Trigonal NaGaSbH from first principles

The starting structure is a calculated one, made by putting other elements into a structure from the Materials Project or the Crystallography Open Database and relaxing it with the learned potential PET-OMat.

Method
Structure relaxed by r2SCAN in the program VASP. Also run on that structure: the hybrid HSE06 (VASP).

Computing times, on virtual CPUs of a shared Intel Xeon server
Method | k-points | One run
r2SCAN (VASP) | 8×8×6 | not given
r2SCAN+D3(BJ) (GPAW) | 8×8×6 | 77 s on 2 CPUs
TASK (VASP) | 8×8×6 | not given
DD-RSH-CAM (VASP) | 5×5×3 | not given
HSE06 (VASP) | 5×5×3 | not given
RPA@r2SCAN (VASP) | n/a | not given
One run is the wall time to compute the 4-atom cell from scratch, at fixed geometry with those k-points, plus any analysis of its bands, orbitals and charges, which differs between methods. One run of DD-RSH-CAM (VASP) leaves out the run for its permittivity. The RPA's time for a cell covers about twenty starts of its program, on the primitive cell and several k-meshes, which count as one run.

Spin-orbit coupling is left out of the gap, though the crystal holds Sb. A mobility here is the drift mobility that phonons alone allow, with no impurities, defects or alloy disorder; a Hall mobility can be 0.6 to 2 times that. It is from the Boltzmann equation at the r2SCAN geometry, with bands fitted to a separate HSE06 run and spin–orbit coupling added. The phonons and couplings are PBEsol's, as the program for them takes no meta-GGA. The phonons are adjusted to match the speeds of sound and zone-centre vibrations of r2SCAN (VASP), and PBEsol's permittivity is lowered by a rule tuned to measured ones. In tests with r2SCAN the mobility was 0.7 to 1.2 times the highest measured one for the purest crystals (Si, Ge, GaAs and InP). Across 33 crystals this ratio was typically 1.3, as it was with PBEsol, and between 0.8 and 5 in four cases out of five. A change of under about 10% can be numerical.

Structure
The crystal is trigonal, P3m1 (No. 156), with a = 4.248 Å, c = 5.521 Å. Its sites are H 1b (1/3, 2/3, 0.111); Na 1a (0, 0, 0.003); Ga 1b (1/3, 2/3, 0.406); Sb 1c (2/3, 1/3, 0.585).

Stability
At 0 K, r2SCAN finds no imaginary vibration at the zone centre. The RPA's numerical error is about 5 meV per atom in a crystal with a clear gap and 15 in one without, or at times three times that, so it doesn't resolve smaller differences. In RPA@r2SCAN (VASP), at the r2SCAN geometry, this crystal's formation energy from the elements is −0.304 eV/atom.

Properties
Property | Method and value
Band gap (eV) | r2SCAN gives 1.22, HSE06 gives 1.45
Formation energy (eV/atom) | r2SCAN gives −0.319
Volume per atom (Å³) | r2SCAN gives 21.57
Electron mobility at 300 K (mean over directions), in cm²/(V s) | r2SCAN gives 194

In r2SCAN the gap is indirect; the valence edge is mainly Sb p and Ga p. Local-orbital vdW-DF2 in the program SIESTA disagrees on the band gap, giving 0.36 eV. PBEsol+SOC in the program VASP disagrees on the band gap, giving 0.60 eV.